Tetragonal SrRh2Ga2 from first principles

The starting structure is a calculated one from the Open Quantum Materials Database.

Method
r2SCAN: meta-GGA DFT (our DFT code), gave the structure
PBEsol: plane-wave DFT (our DFT code), relaxed for itself
MACE-MPA-0: machine-learned potential, relaxed for itself

Computing times, on virtual CPUs of a shared AMD EPYC server
Method | k-points | One run
r2SCAN (our DFT code) | 7×7×3 | 45 s on 1 CPU
r2SCAN (VASP) | 7×7×3 | not given
PBEsol (our DFT code) | 7×7×3 | 23 s on 1 CPU
HLE17 (VASP) | 7×7×3 | not given
r2SCAN+SOC (our DFT code) | 7×7×3 | 54 s on 2 CPUs
HSE06 (our DFT code) | 7×7×3 | 53 s on 6 CPUs
MACE-MPA-0 | n/a | under 1 s on 1 CPU
One run is the wall time to compute the 10-atom cell from scratch, at fixed geometry with those k-points, plus any analysis of its bands, orbitals and charges, which differs between methods.

The density of states is a broadened average over interpolated bands, and can be 20% or more from the value at the Fermi level itself.

Properties
Property | r2SCAN | PBEsol | MACE-MPA-0
Formation energy (eV/atom) | −0.731 | −0.650 | −0.681
Volume per atom (Å³) | 18.99 | 18.62 | 19.57
Bulk modulus (GPa) | n/a | 108 | 82
Density of states at E_F (states/eV per atom) | 0.40 | 0.42 | n/a
Shear modulus (GPa) | n/a | 35 | 27
Debye temperature from elasticity (K) | n/a | 269 | 238
Highest phonon at Γ (cm⁻¹) | n/a | 238 | 199

It has no band gap in r2SCAN. It has none in HSE06 either.

Experiment
A sample of this composition has been made, with a cell that fits Fddd (Seidel et al., 2015).

Stability
At 0 K, PBEsol finds no imaginary vibration at the zone centre.

Structure
{"space_group": "P4/nmm (No. 129, origin choice 1)", "abc_angstrom": [4.369, 4.369, 9.948], "angles": [90, 90, 90], "sites": [["Ga", "2b", 0, 0, 0.5], ["Ga", "2c", 0, 0.5, 0.1206], ["Sr", "2c", 0.5, 0, 0.2396], ["Rh", "2a", 0, 0, 0], ["Rh", "2c", 0, 0.5, 0.378]]}